Relaxed structures: MoP

Films of MoP with (11-20) faces were cut to different thicknesses. Each has the bulk's composition, and bare surfaces. The in-plane lattice was held at the bulk's, and all atoms relaxed.

The (11-20) surface of MoP (P-6m2), 4.8 Å film, relaxed in PBEsol (GPAW):
6
Lattice="3.1749 0 0 0 5.5591 0 0 0 16.208" pbc="T T F"
P 1.587 0.842 6.266
Mo 0 2.648 6.922
Mo 0 0.149 8.104
P 1.587 3.991 8.104
Mo 0 2.648 9.286
P 1.587 0.842 9.942

The (11-20) surface of MoP (P-6m2), 6.4 Å film, relaxed in PBEsol (GPAW):
8
Lattice="3.1749 0 0 0 5.5591 0 0 0 17.812" pbc="T T F"
P 1.587 0.884 6.379
Mo 0 2.667 6.767
Mo 0 0.076 8.108
P 1.587 3.785 8.108
P 1.587 1.006 9.704
Mo 0 2.856 9.704
Mo 0 5.446 11.045
P 1.587 3.664 11.433

The (11-20) surface of MoP (P-6m2), 8.0 Å film, relaxed in PBEsol (GPAW):
10
Lattice="3.1749 0 0 0 5.5591 0 0 0 19.4159" pbc="T T F"
P 1.587 0.863 6.373
Mo 0 2.647 6.734
Mo 0 0.066 8.133
P 1.587 3.769 8.089
P 1.587 0.994 9.708
Mo 0 2.845 9.708
Mo 0 0.066 11.283
P 1.587 3.769 11.327
Mo 0 2.647 12.682
P 1.587 0.863 13.043

The (11-20) surface of MoP (P-6m2), 9.6 Å film, relaxed in PBEsol (GPAW):
12
Lattice="3.1749 0 0 0 5.5591 0 0 0 21.0199" pbc="T T F"
P 1.587 0.863 6.361
Mo 0 2.657 6.742
Mo 0 0.062 8.094
P 1.587 3.761 8.094
P 1.587 0.958 9.697
Mo 0 2.817 9.71
Mo 0 0.038 11.31
P 1.587 3.737 11.323
P 1.587 0.981 12.926
Mo 0 2.841 12.926
Mo 0 5.436 14.278
P 1.587 3.643 14.659
